Relaxed structures: Mg4Pd2Ag3

Films of Mg4Pd2Ag3 with (10-10) faces were cut to different thicknesses. Each has the bulk's composition, and bare surfaces. Indices refer to the conventional cell of the ordered crystal (P-3m1). The in-plane lattice was held at the bulk's, and all atoms relaxed.

Mg4Pd2Ag3 (P-3m1), relaxed in r2SCAN+D3(BJ)-ATM:
{"group": "P-3m1", "cell": {"a": 4.523, "c": 8.476}, "sites": [["Ag", "1a", 0, 0, 0], ["Ag", "2d", "1/3", "2/3", 0.5568], ["Mg", "2c", 0, 0, 0.3233], ["Mg", "2d", "1/3", "2/3", 0.8897], ["Pd", "2d", "1/3", "2/3", 0.2169]]}

The (10-10) surface of Mg4Pd2Ag3 (P-3m1), 3.9 Å film, relaxed in r2SCAN:
9
Lattice="4.5444 0 0 0 8.5177 0 0 0 15.608" pbc="T T F"
Mg 0 7.705 6.197
Ag 0 4.772 6.582
Mg 2.272 2.875 7.047
Pd 0 1.681 7.07
Ag 2.272 0 7.804
Pd 0 6.837 8.538
Mg 2.272 5.643 8.561
Ag 0 3.745 9.026
Mg 0 0.812 9.411

The (10-10) surface of Mg4Pd2Ag3 (P-3m1), 3.9 Å film, relaxed in PBEsol:
9
Lattice="4.5196 0 0 0 8.4591 0 0 0 15.608" pbc="T T F"
Mg 0 7.638 6.161
Ag 0 4.741 6.592
Mg 2.26 2.86 7.022
Pd 0 1.647 7.094
Ag 2.26 0 7.804
Pd 0 6.812 8.514
Mg 2.26 5.599 8.586
Ag 0 3.718 9.016
Mg 0 0.821 9.447

The (10-10) surface of Mg4Pd2Ag3 (P-3m1), 3.9 Å film, relaxed in r2SCAN+D3(BJ)-ATM:
9
Lattice="4.5238 0 0 0 8.4759 0 0 0 15.608" pbc="T T F"
Mg 0 7.654 6.182
Ag 0 4.744 6.58
Mg 2.262 2.865 7.026
Pd 0 1.661 7.076
Ag 2.262 0 7.804
Pd 0 6.815 8.532
Mg 2.262 5.611 8.582
Ag 0 3.732 9.028
Mg 0 0.822 9.426

The (10-10) surface of Mg4Pd2Ag3 (P-3m1), 7.8 Å film, relaxed in r2SCAN:
18
Lattice="4.5444 0 0 0 8.5177 0 0 0 19.5199" pbc="T T F"
Mg 0 7.64 6.497
Ag 0 4.637 6.707
Pd 0 1.816 6.845
Ag 2.272 0.153 7.641
Mg 2.272 5.908 7.667
Mg 2.272 2.87 7.754
Pd 0 6.596 9.047
Mg 0 0.861 9.231
Ag 0 3.636 9.281
Ag 2.272 4.882 10.239
Mg 2.272 7.657 10.288
Pd 2.272 1.921 10.473
Mg 0 5.648 11.766
Mg 0 2.61 11.853
Ag 0 8.365 11.879
Pd 2.272 6.702 12.675
Ag 2.272 3.881 12.812
Mg 2.272 0.878 13.023

The (10-10) surface of Mg4Pd2Ag3 (P-3m1), 7.8 Å film, relaxed in PBEsol:
18
Lattice="4.5196 0 0 0 8.4591 0 0 0 19.5199" pbc="T T F"
Mg 0 7.605 6.495
Ag 0 4.616 6.757
Pd 0 1.822 6.873
Ag 2.26 0.191 7.65
Mg 2.26 5.902 7.657
Mg 2.26 2.892 7.764
Pd 0 6.527 9.048
Mg 0 0.845 9.245
Ag 0 3.593 9.309
Ag 2.26 4.866 10.211
Mg 2.26 7.614 10.275
Pd 2.26 1.932 10.472
Mg 0 5.567 11.756
Mg 0 2.557 11.863
Ag 0 8.268 11.87
Pd 2.26 6.637 12.647
Ag 2.26 3.844 12.763
Mg 2.26 0.854 13.025

The (10-10) surface of Mg4Pd2Ag3 (P-3m1), 7.8 Å film, relaxed in r2SCAN+D3(BJ)-ATM:
18
Lattice="4.5238 0 0 0 8.4759 0 0 0 19.5199" pbc="T T F"
Mg 0 7.586 6.494
Ag 0 4.607 6.703
Pd 0 1.795 6.842
Ag 2.262 0.136 7.657
Mg 2.262 5.865 7.679
Mg 2.262 2.847 7.758
Pd 0 6.568 9.053
Mg 0 0.858 9.23
Ag 0 3.62 9.277
Ag 2.262 4.856 10.243
Mg 2.262 7.618 10.29
Pd 2.262 1.908 10.467
Mg 0 2.611 11.841
Mg 0 5.629 11.762
Ag 0 8.339 11.862
Pd 2.262 6.681 12.678
Ag 2.262 3.869 12.817
Mg 2.262 0.89 13.026

The (10-10) surface of Mg4Pd2Ag3 (P-3m1), 11.7 Å film, relaxed in r2SCAN:
27
Lattice="4.5444 0 0 0 8.5177 0 0 0 23.4318" pbc="T T F"
Mg 0 7.614 6.5
Ag 0 4.637 6.636
Pd 0 1.79 6.766
Ag 2.272 0.099 7.685
Mg 2.272 2.819 7.667
Mg 2.272 5.834 7.773
Pd 0 6.657 9.064
Mg 0 0.918 9.154
Ag 0 3.703 9.196
Pd 2.272 1.871 10.433
Ag 2.272 4.765 10.399
Mg 2.272 7.607 10.37
Ag 0 0 11.716
Mg 0 5.769 11.654
Mg 0 2.748 11.777
Ag 2.272 3.753 13.033
Pd 2.272 6.646 12.999
Mg 2.272 0.911 13.061
Ag 0 4.815 14.236
Mg 0 7.599 14.278
Pd 0 1.861 14.368
Mg 2.272 2.684 15.659
Ag 2.272 8.419 15.747
Mg 2.272 5.699 15.765
Pd 0 6.728 16.666
Ag 0 3.881 16.796
Mg 0 0.904 16.932

The (10-10) surface of Mg4Pd2Ag3 (P-3m1), 11.7 Å film, relaxed in PBEsol:
27
Lattice="4.5196 0 0 0 8.4591 0 0 0 23.4318" pbc="T T F"
Mg 0 7.566 6.51
Ag 0 4.608 6.68
Pd 0 1.786 6.797
Ag 2.26 0.113 7.711
Mg 2.26 2.822 7.683
Mg 2.26 5.801 7.793
Pd 0 6.596 9.07
Mg 0 0.907 9.174
Ag 0 3.669 9.218
Pd 2.26 1.873 10.44
Ag 2.26 4.735 10.405
Mg 2.26 7.554 10.376
Mg 0 5.724 11.648
Ag 0 0 11.716
Mg 0 2.735 11.783
Ag 2.26 3.724 13.027
Pd 2.26 6.586 12.992
Mg 2.26 0.905 13.055
Ag 0 4.79 14.213
Mg 0 7.553 14.258
Pd 0 1.863 14.362
Mg 2.26 2.658 15.639
Mg 2.26 5.637 15.748
Ag 2.26 8.346 15.721
Pd 0 6.673 16.635
Ag 0 3.851 16.752
Mg 0 0.893 16.922

The (10-10) surface of Mg4Pd2Ag3 (P-3m1), 11.7 Å film, relaxed in r2SCAN+D3(BJ)-ATM:
27
Lattice="4.5238 0 0 0 8.4759 0 0 0 23.4318" pbc="T T F"
Mg 0 7.561 6.511
Ag 0 4.606 6.642
Pd 0 1.77 6.774
Ag 2.262 0.085 7.707
Mg 2.262 2.798 7.682
Mg 2.262 5.793 7.79
Pd 0 6.621 9.08
Mg 0 0.911 9.163
Ag 0 3.682 9.202
Pd 2.262 1.862 10.436
Ag 2.262 4.744 10.405
Mg 2.262 7.567 10.377
Ag 0 0 11.716
Mg 0 5.738 11.659
Mg 0 2.738 11.773
Ag 2.262 3.732 13.027
Pd 2.262 6.614 12.996
Mg 2.262 0.909 13.055
Ag 0 4.793 14.23
Mg 0 7.565 14.269
Pd 0 1.855 14.351
Mg 2.262 2.683 15.642
Mg 2.262 5.677 15.749
Ag 2.262 8.391 15.725
Pd 0 6.706 16.658
Ag 0 3.87 16.79
Mg 0 0.915 16.921

The (10-10) surface of Mg4Pd2Ag3 (P-3m1), 15.6 Å film, relaxed in r2SCAN:
36
Lattice="4.5444 0 0 0 8.5177 0 0 0 27.3437" pbc="T T F"
Mg 0 7.665 6.502
Ag 0 4.687 6.641
Pd 0 1.842 6.787
Ag 2.272 0.171 7.678
Mg 2.272 2.894 7.65
Mg 2.272 5.912 7.752
Pd 0 6.685 9.09
Mg 0 0.944 9.174
Ag 0 3.734 9.201
Pd 2.272 1.957 10.399
Ag 2.272 4.856 10.351
Mg 2.272 7.673 10.352
Mg 0 5.762 11.714
Mg 0 2.752 11.782
Ag 0 8.51 11.756
Mg 2.272 0.99 12.996
Ag 2.272 3.857 12.972
Pd 2.272 6.735 12.977
Mg 0 7.528 14.348
Pd 0 1.782 14.367
Ag 0 4.661 14.372
Ag 2.272 0.008 15.588
Mg 2.272 2.755 15.629
Mg 2.272 5.765 15.562
Pd 0 6.561 16.945
Mg 0 0.845 16.991
Ag 0 3.662 16.993
Ag 2.272 4.784 18.143
Mg 2.272 7.574 18.17
Pd 2.272 1.832 18.254
Mg 0 2.606 19.592
Mg 0 5.624 19.694
Ag 0 8.347 19.666
Pd 2.272 6.675 20.557
Ag 2.272 3.83 20.702
Mg 2.272 0.853 20.841

The (10-10) surface of Mg4Pd2Ag3 (P-3m1), 15.6 Å film, relaxed in PBEsol:
36
Lattice="4.5196 0 0 0 8.4591 0 0 0 27.3437" pbc="T T F"
Mg 0 7.644 6.531
Ag 0 4.688 6.712
Pd 0 1.865 6.842
Ag 2.26 0.224 7.717
Mg 2.26 2.934 7.678
Mg 2.26 5.918 7.777
Pd 0 6.637 9.122
Mg 0 0.948 9.217
Ag 0 3.712 9.248
Pd 2.26 1.992 10.414
Ag 2.26 4.86 10.353
Mg 2.26 7.648 10.367
Mg 0 5.709 11.734
Mg 0 2.738 11.813
Ag 0 8.444 11.782
Mg 2.26 1.005 12.993
Ag 2.26 3.861 12.959
Pd 2.26 6.707 12.967
Pd 0 1.752 14.376
Ag 0 4.598 14.385
Mg 0 7.455 14.351
Mg 2.26 5.722 15.531
Ag 2.26 0.015 15.562
Mg 2.26 2.75 15.61
Pd 0 6.467 16.93
Mg 0 0.811 16.976
Ag 0 3.599 16.991
Ag 2.26 4.747 18.096
Mg 2.26 7.511 18.126
Pd 2.26 1.822 18.222
Mg 0 2.541 19.567
Ag 0 8.235 19.627
Mg 0 5.525 19.665
Pd 2.26 6.594 20.501
Ag 2.26 3.771 20.632
Mg 2.26 0.815 20.813

The (10-10) surface of Mg4Pd2Ag3 (P-3m1), 15.6 Å film, relaxed in r2SCAN+D3(BJ)-ATM:
36
Lattice="4.5238 0 0 0 8.4759 0 0 0 27.3437" pbc="T T F"
Mg 0 7.603 6.517
Ag 0 4.649 6.656
Pd 0 1.814 6.802
Ag 2.262 0.148 7.708
Mg 2.262 2.864 7.676
Mg 2.262 5.861 7.779
Pd 0 6.645 9.112
Mg 0 0.931 9.19
Ag 0 3.709 9.216
Pd 2.262 1.938 10.412
Ag 2.262 4.825 10.371
Mg 2.262 7.626 10.368
Mg 0 5.728 11.723
Mg 0 2.739 11.786
Ag 0 8.466 11.762
Mg 2.262 0.98 13
Ag 2.262 3.822 12.981
Pd 2.262 6.692 12.982
Mg 0 7.496 14.344
Pd 0 1.784 14.362
Ag 0 4.654 14.363
Ag 2.262 0.01 15.582
Mg 2.262 2.748 15.621
Mg 2.262 5.737 15.558
Pd 0 6.537 16.932
Mg 0 0.85 16.976
Ag 0 3.651 16.973
Ag 2.262 4.766 18.127
Pd 2.262 1.831 18.232
Mg 2.262 7.544 18.154
Mg 0 2.615 19.565
Ag 0 8.328 19.636
Mg 0 5.612 19.668
Pd 2.262 6.662 20.541
Ag 2.262 3.827 20.688
Mg 2.262 0.873 20.826
